Orthorhombic CsBaI3 from first principles

CsBaI3 was modelled from CsPbI3 (Pnma) by relaxing it anew from a structure of space group Cmcm, then replacing Pb by Ba.

HSE06: hybrid DFT (VASP), gave the structure
G0W0@r2SCAN: many-body GW (VASP), at the HSE06 geometry
r2SCAN: meta-GGA DFT (VASP), relaxed for itself

Computing times, on virtual CPUs of a shared Intel Xeon server
Method | k-points | One run
HSE06 (VASP) | 3×3×1 | 6.1 min on 6 CPUs
r2SCAN (VASP) | 6×6×2 | 4.3 min on 12 CPUs
PBEsol0 (VASP) | 3×3×1 | 3.8 min on 6 CPUs
G0W0@r2SCAN (VASP) | 3×3×1 | 17 min on 16 CPUs
evGW@r2SCAN (VASP) | 2×2×1 | 9.9 min on 16 CPUs
One run is the wall time to compute the 10-atom cell from scratch, at fixed geometry with those k-points, plus any analysis of its bands, orbitals and charges, which differs between methods. Semilocal runs correct the energies, forces and stresses of HSE06 (VASP) for a coarse k-mesh, and a single run's time leaves them out.

The G0W0@r2SCAN k-mesh misses a band edge, which was reached by a step of 0.08 eV along the r2SCAN bands. Spin-orbit coupling is left out of the properties listed below, though the crystal holds I. The formation energy's elemental references include the I2 molecule. The HSE06 k-mesh is coarse, which can put its gap about 0.1 eV off.

The crystal is orthorhombic (Cmcm). Its primitive cell in extended XYZ format, in Å:
10
Lattice="2.5378 -8.3639 0 2.5378 8.3639 0 0 0 12.6903" pbc="T T T"
I 2.538 7.104 3.173
I 2.538 -7.104 9.518
I 2.538 -2.261 7.049
I 2.538 2.261 5.641
I 2.538 2.261 0.704
I 2.538 -2.261 11.986
Cs 2.538 -4.144 3.173
Cs 2.538 4.144 9.518
Ba 0 0 0
Ba 0 0 6.345

At 0 K, the machine-learned potential MACE-MPA-0 finds no imaginary vibration in a supercell of 40 atoms.

Band gap (eV): HSE06 gives 4.76, G0W0@r2SCAN gives 6.02, r2SCAN gives 4.15
Formation energy (eV/atom): HSE06 gives −1.966, r2SCAN gives −2.104
Volume per atom (Å³): HSE06 gives 53.87, r2SCAN gives 52.98
Harmonic-mean electron mass (m_e): r2SCAN gives 0.707

In HSE06 the gap is indirect; the valence edge is mainly I p. evGW@r2SCAN tends to overestimate gaps. The self-consistent evGW@r2SCAN in the program VASP gives a band gap of 6.58 eV. HLE17 in the program VASP has no result, as it failed a test of convergence.